Relaxed structures: InN

In InN, one N atom in 18 was replaced by C, P or S. All runs used one cell of 36 atoms, in which the atoms and the lattice relaxed.

C substituting for N in InN (P63mc), 1 in 18, spin-polarized, relaxed in PBE (VASP):
{"group": "R3m", "cell": {"a": 10.749, "c": 17.45}, "sites": [["C", "3a", 0, 0, 0.4035], ["In", "3a", 0, 0, 0.2781], ["In", "3a", 0, 0, 0.6111], ["In", "3a", 0, 0, 0.9447], ["In", "9b", 0.1106, 0.5553, 0.7772], ["In", "9b", 0.1108, 0.2216, 0.4457], ["In", "9b", 0.1109, 0.2218, 0.7785], ["In", "18c", 0.0005, 0.3326, 0.2783], ["N", "3a", 0, 0, 0.0703], ["N", "3a", 0, 0, 0.7375], ["N", "9b", 0.1096, 0.5548, 0.2386], ["N", "9b", 0.1103, 0.5551, 0.9023], ["N", "9b", 0.1109, 0.5555, 0.571], ["N", "18c", 0.0005, 0.3326, 0.7375]]}

P substituting for N in InN (P63mc), 1 in 18, relaxed in PBE (VASP):
{"group": "R3m", "cell": {"a": 10.842, "c": 17.569}, "sites": [["In", "3a", 0, 0, 0.2773], ["In", "3a", 0, 0, 0.6121], ["In", "3a", 0, 0, 0.9269], ["In", "9b", 0.0889, 0.5445, 0.7844], ["In", "9b", 0.1075, 0.5538, 0.4416], ["In", "9b", 0.1108, 0.2215, 0.4454], ["In", "18c", 0.0004, 0.3314, 0.9459], ["N", "3a", 0, 0, 0.4043], ["N", "3a", 0, 0, 0.7383], ["N", "9b", 0.1061, 0.5531, 0.5661], ["N", "9b", 0.1077, 0.5538, 0.9083], ["N", "9b", 0.1107, 0.5553, 0.2386], ["N", "18c", 0.0016, 0.338, 0.0708], ["P", "3a", 0, 0, 0.0679]]}

S substituting for N in InN (P63mc), 1 in 18, relaxed in PBE (VASP):
{"group": "R3m", "cell": {"a": 10.852, "c": 17.599}, "sites": [["In", "3a", 0, 0, 0.2569], ["In", "3a", 0, 0, 0.6114], ["In", "3a", 0, 0, 0.9455], ["In", "9b", 0.0819, 0.541, 0.1185], ["In", "9b", 0.1083, 0.5541, 0.7756], ["In", "9b", 0.1107, 0.2215, 0.7788], ["In", "18c", 0.0019, 0.3347, 0.9456], ["N", "3a", 0, 0, 0.0721], ["N", "3a", 0, 0, 0.7375], ["N", "9b", 0.1069, 0.5535, 0.9009], ["N", "9b", 0.109, 0.5545, 0.2406], ["N", "9b", 0.1109, 0.5555, 0.5716], ["N", "18c", 0.0007, 0.3365, 0.4039], ["S", "3a", 0, 0, 0.4019]]}
